Monoclinic Ta3PtSi4 from first principles

This crystal was built from Ti3PtSi4 (Pm; itself made from TiSi by substitution) by replacing Ti by Ta.

We optimised the atoms and lattice with plane-wave PBEsol, keeping the symmetry. For comparison we relaxed it with the machine-learned potential MACE-MPA-0.

Computing times, on virtual CPUs of a shared Intel Xeon (Granite Rapids) server
Method | k-points | One run
PBEsol | 8×11×6 | 3.5 min on 1 CPU
r2SCAN | 8×11×6 | 4.8 min on 1 CPU
MACE-MPA-0 | n/a | under 1 s on 1 CPU
One run is the wall time to compute the 8-atom cell from scratch, at fixed geometry with those k-points, plus any analysis of its bands, orbitals and charges, which differs between methods.

The density of states is a broadened average over interpolated bands, and can be 20% or more from the value at the Fermi level itself.

Formation energy (eV/atom): PBEsol gives −0.385, MACE-MPA-0 gives −0.343
Volume per atom (Å³): PBEsol gives 15.07, MACE-MPA-0 gives 15.30
Bulk modulus (GPa): MACE-MPA-0 gives 193
Density of states at E_F (states/eV per atom): PBEsol gives 0.50

It has no band gap in PBEsol, and the states at the Fermi level are mainly Ta d.

At 0 K, MACE-MPA-0 finds it unstable, with imaginary vibration in a supercell of 64 atoms (down to 44i cm⁻¹).

data_Ta3PtSi4
_symmetry_space_group_name_H-M 'Pm'
_symmetry_Int_Tables_number 6
_cell_length_a 5.043
_cell_length_b 3.877
_cell_length_c 6.242
_cell_angle_alpha 90
_cell_angle_beta 98.83
_cell_angle_gamma 90
loop_
_atom_site_label
_atom_site_fract_x
_atom_site_fract_y
_atom_site_fract_z
Si1 0.9152 0.5 0.4735
Si2 0.2058 0 0.5426
Si3 0.3182 0 0.9938
Si4 0.5793 0.5 0.9264
Ta1 0.3979 0.5 0.3073
Ta2 0.6938 0 0.6674
Ta3 0.8431 0 0.1825
Pt1 0.0467 0.5 0.9065